Computed properties of C3H3BrN2S3 (P21/m)

C3H3BrN2S3 was derived from C3H3BrN2O3 (P21) by replacing O by S.

VASP relaxed the cell in HSE06+D3, with PBE PAW potentials (H, C, N, S, Br), a 520 eV cutoff, Gaussian smearing of 0.02 eV, 25% exact exchange screened at 0.2 1/Å, and energies, forces and stresses corrected to twice the k-points along each axis by r2SCAN's change. A copy was also relaxed with r2SCAN+D3(BJ) (our DFT code).

Computing times, on virtual CPUs of a shared AMD EPYC server
Method | k-points | One run
HSE06+D3 (VASP) | 3×3×3 | not given
r2SCAN+D3(BJ) (our DFT code) | 3×3×3 | 46 s on 1 CPU
mBEEF (VASP) | 3×3×3 | not given
r2SCAN+rVV10 (our DFT code) | 3×3×3 | 29 s on 1 CPU
LC-ωPBE (VASP) | 2×2×2 | not given
One run is the wall time to compute the 24-atom cell from scratch, at fixed geometry with those k-points, plus any analysis of its bands, orbitals and charges, which differs between methods. Semilocal runs correct the energies, forces and stresses of HSE06+D3 (VASP) for a coarse k-mesh, and a single run's time leaves them out.

An atom moved by 0.9 Å as the cell relaxed, so its bonds may not be those that it was built with. The cell's proportions changed by 26% as it relaxed. The formation energy's elemental references include the Br2 molecule, diamond-cubic C and the S8 molecule. HSE06+D3 (VASP): In tests on layered crystals, this functional mostly had a layer's own lattice within 1%, but put the layers 2 to 3% too far apart. The HSE06+D3 k-mesh is coarse, which can put its gap about 0.05 eV off.

The crystal is monoclinic, P21/m (No. 11), with a = 7.125 Å, b = 7.106 Å, c = 8.329 Å, β = 99.6°. Its sites are H 2e (0.242, 1/4, 0.090), 4f (0.288, 0.123, 0.917); C 2e (0.206, 3/4, 0.431), 2e (0.224, 1/4, 0.958), 2e (0.031, 3/4, 0.320); N 2e (0.121, 1/4, 0.609), 2e (0.821, 1/4, 0.414); S 2e (0.027, 3/4, 0.113), 2e (0.057, 1/4, 0.413), 2e (0.665, 1/4, 0.241); Br 2e (0.556, 1/4, 0.625).

At 0 K, rVV10 in our DFT code finds almost no stiffness against one strain. In r2SCAN+D3(BJ) it is unstable against its elements.

Property | HSE06+D3 | r2SCAN+D3(BJ)
Band gap (eV) | 2.50 | 1.66
Formation energy (eV/atom) | n/a | 0.110
Volume per atom (Å³) | 17.32 | 16.28
Harmonic-mean hole mass (m_e) | n/a | 2.57

In HSE06+D3 the gap is indirect; the valence edge is mainly S p. LC-ωPBE typically makes a semiconductor's gap 4.5 eV too wide. The hybrid LC-ωPBE in the program VASP disagrees on the band gap, giving 7.26 eV. Local-orbital LDA in the program CP2K disagrees on the harmonic-mean hole mass, giving 1.74 m_e.